Tetragonal LuRh2PtB from first principles

This crystal was modelled from LaRh2PtB (P4/mmm) by replacing La by Lu.

How was it computed?
Our DFT code relaxed the cell in r2SCAN, with our DFT code's soft PAW datasets, plane waves to 500 eV, Gaussian smearing of 0.1 eV. A copy was also relaxed with PBEsol (our DFT code), the machine-learned potential PET-OMat-S and OFR2 (VASP).

Computing times, on virtual CPUs of a shared AMD EPYC server
Method | k-points | One run
r2SCAN (our DFT code) | 8×8×8 | 58 s on 1 CPU
PBEsol (our DFT code) | 8×8×8 | 27 s on 1 CPU
OFR2 (VASP) | 8×8×8 | not given
SCAN (GPAW) | 8×8×8 | not given
HSE06 (our DFT code) | 7×7×7 | 44 s on 4 CPUs
PET-OMat-S | n/a | under 1 s on 1 CPU
PBEsol+DMFT (w2dynamics) | 12×12×12 | not given
One run is the wall time to compute the 5-atom cell from scratch, at fixed geometry with those k-points, plus any analysis of its bands, orbitals and charges, which differs between methods. DMFT's k-points and times are for primitive cells, which can have fewer atoms, and one run covers its bands and all the iterations of its loop.

OFR2 is an orbital-free form of r2SCAN, made for metals, which takes the density's Laplacian in place of the kinetic energy density. The density of states is a broadened average over interpolated bands, and can be 20% or more from the value at the Fermi level itself.

Where are the atoms?
The crystal is tetragonal (P4/mmm). Its primitive cell in POSCAR format:
LuRh2PtB
1.0
4.1793 0 0
0 4.1793 0
0 0 4.1666
B Rh Lu Pt
1 2 1 1
Direct
0.5 0.5 0.5
0 0.5 0.5
0.5 0 0.5
0 0 0
0.5 0.5 0

What is known of its stability?
At 0 K, PBEsol finds no imaginary vibration in a supercell of 135 atoms.

What does the calculation predict?
Property | Method and value
Formation energy (eV/atom) | r2SCAN gives −0.924, PBEsol gives −0.857, PET-OMat-S gives −0.878, OFR2 gives −0.848
Volume per atom (Å³) | r2SCAN gives 14.56, PBEsol gives 14.34, PET-OMat-S gives 14.80, OFR2 gives 14.44
Bulk modulus (GPa) | PBEsol gives 212, PET-OMat-S gives 191
Density of states at E_F (states/eV per atom) | r2SCAN gives 0.05, PBEsol gives 0.05, OFR2 gives 0.06
Shear modulus (GPa) | PBEsol gives 91, PET-OMat-S gives 75
Debye temperature from elasticity (K) | PBEsol gives 354, PET-OMat-S gives 324
Highest phonon at Γ (cm⁻¹) | PBEsol gives 607, PET-OMat-S gives 587

It has no band gap in r2SCAN. It has none in HSE06 either. Dynamical mean-field theory (PBEsol+DMFT in w2dynamics; U = 4.5 eV and J = 0.67 eV on Rh d; no 4f states) describes the paramagnet at 600 K. Such results depend on U and J. The paramagnet is a semimetal, or has a gap too narrow to survive at this temperature. It has no large unscreened d moment.